Computed properties of NbWSi3C5 (P3m1)

The starting structure is that of SiC (P3m1), with 1/5 of the Si replaced by W and 1/5 of the Si replaced by Nb in one ordered arrangement.

How was it computed?
The geometry is from PBEsol (VASP, 520 eV cutoff) under symmetry constraints. Values from the machine-learned potential SevenNet-l3i5 follow a separate relaxation.

Computing times, on virtual CPUs of a shared Intel Xeon server
Method | k-points | One run
PBEsol (VASP) | 12×12×3 | 2.4 min on 1 CPU
r2SCAN (VASP) | 12×12×3 | 2.5 min on 4 CPUs
SevenNet-l3i5 | n/a | 1.1 s on 1 CPU
One run is the wall time to compute the 10-atom cell from scratch, at fixed geometry with those k-points, plus any analysis of its bands, orbitals and charges, which differs between methods.

The formation energy's elemental references include diamond-cubic C. The density of states is a broadened average over interpolated bands, and can be 20% or more from the value at the Fermi level itself.

Where are the atoms?
The crystal is trigonal (P3m1). Its primitive cell in POSCAR format:
NbWSi3C5
1.0
1.5663 -2.7129 0
-3.1326 0 0
0 0 -13.5165
C Si Nb W
5 3 1 1
Direct
0 0 0.0425
0.6667 0.3333 0.6732
0.3333 0.6667 0.8575
0 0 0.459
0.3333 0.6667 0.2277
0 0 0.1852
0.3333 0.6667 0.9991
0.6667 0.3333 0.8137
0.3333 0.6667 0.3873
0 0 0.6046

What does the calculation predict?
Method | Formation energy (eV/atom) | Volume per atom (Å³) | Bulk modulus (GPa) | Density of states at E_F (states/eV per atom)
PBEsol | 0.055 | 11.49 | n/a | 0.32
SevenNet-l3i5 | 0.021 | 11.64 | 183 | n/a

It has no band gap in PBEsol, and the states at the Fermi level are mainly W d and Nb d.

What is known of its stability?
At 0 K, SevenNet-l3i5 finds it unstable, with imaginary vibration in a supercell of 40 atoms (down to 87i cm⁻¹). In PBEsol it is unstable against its elements.